Relaxed structures: NaBiHf2O6

Hydrostatic pressure was applied to NaBiHf2O6. The atoms and the lattice relaxed at each pressure.

NaBiHf2O6 (P4/mmm), unstable to distortion according to a learned potential, relaxed in r2SCAN (VASP):
{"group": "P4/mmm", "cell": {"a": 4.057, "c": 8.183}, "sites": [["Bi", "1a", 0, 0, 0], ["Hf", "2h", 0.5, 0.5, 0.2528], ["Na", "1b", 0, 0, 0.5], ["O", "1c", 0.5, 0.5, 0], ["O", "1d", 0.5, 0.5, 0.5], ["O", "4i", 0, 0.5, 0.2212]]}

NaBiHf2O6 (P4/mmm), unstable to distortion according to a learned potential, relaxed in PBEsol (GPAW):
{"group": "P4/mmm", "cell": {"a": 4.068, "c": 8.216}, "sites": [["Bi", "1a", 0, 0, 0], ["Hf", "2h", 0.5, 0.5, 0.2519], ["Na", "1b", 0, 0, 0.5], ["O", "1c", 0.5, 0.5, 0], ["O", "1d", 0.5, 0.5, 0.5], ["O", "4i", 0, 0.5, 0.2189]]}

NaBiHf2O6 (P4/mmm), at 5 GPa, relaxed in r2SCAN (VASP):
{"group": "P4/mmm", "cell": {"a": 4.019, "c": 8.126}, "sites": [["Bi", "1a", 0, 0, 0], ["Hf", "2h", 0.5, 0.5, 0.2535], ["Na", "1b", 0, 0, 0.5], ["O", "1c", 0.5, 0.5, 0], ["O", "1d", 0.5, 0.5, 0.5], ["O", "4i", 0, 0.5, 0.2211]]}

NaBiHf2O6 (P4/mmm), at 5 GPa, relaxed in PBEsol (GPAW):
{"group": "P4/mmm", "cell": {"a": 4.027, "c": 8.158}, "sites": [["Bi", "1a", 0, 0, 0], ["Hf", "2h", 0.5, 0.5, 0.2526], ["Na", "1b", 0, 0, 0.5], ["O", "1c", 0.5, 0.5, 0], ["O", "1d", 0.5, 0.5, 0.5], ["O", "4i", 0, 0.5, 0.2186]]}

NaBiHf2O6 (P4/mmm), at 10 GPa, relaxed in r2SCAN (VASP):
{"group": "P4/mmm", "cell": {"a": 3.984, "c": 8.075}, "sites": [["Bi", "1a", 0, 0, 0], ["Hf", "2h", 0.5, 0.5, 0.254], ["Na", "1b", 0, 0, 0.5], ["O", "1c", 0.5, 0.5, 0], ["O", "1d", 0.5, 0.5, 0.5], ["O", "4i", 0, 0.5, 0.221]]}

NaBiHf2O6 (P4/mmm), at 10 GPa, relaxed in PBEsol (GPAW):
{"group": "P4/mmm", "cell": {"a": 3.991, "c": 8.107}, "sites": [["Bi", "1a", 0, 0, 0], ["Hf", "2h", 0.5, 0.5, 0.2533], ["Na", "1b", 0, 0, 0.5], ["O", "1c", 0.5, 0.5, 0], ["O", "1d", 0.5, 0.5, 0.5], ["O", "4i", 0, 0.5, 0.2182]]}

NaBiHf2O6 (P4/mmm), at 20 GPa, relaxed in r2SCAN (VASP):
{"group": "P4/mmm", "cell": {"a": 3.924, "c": 7.987}, "sites": [["Bi", "1a", 0, 0, 0], ["Hf", "2h", 0.5, 0.5, 0.255], ["Na", "1b", 0, 0, 0.5], ["O", "1c", 0.5, 0.5, 0], ["O", "1d", 0.5, 0.5, 0.5], ["O", "4i", 0, 0.5, 0.2204]]}

NaBiHf2O6 (P4/mmm), at 20 GPa, relaxed in PBEsol (GPAW):
{"group": "P4/mmm", "cell": {"a": 3.928, "c": 8.02}, "sites": [["Bi", "1a", 0, 0, 0], ["Hf", "2h", 0.5, 0.5, 0.2544], ["Na", "1b", 0, 0, 0.5], ["O", "1c", 0.5, 0.5, 0], ["O", "1d", 0.5, 0.5, 0.5], ["O", "4i", 0, 0.5, 0.2173]]}
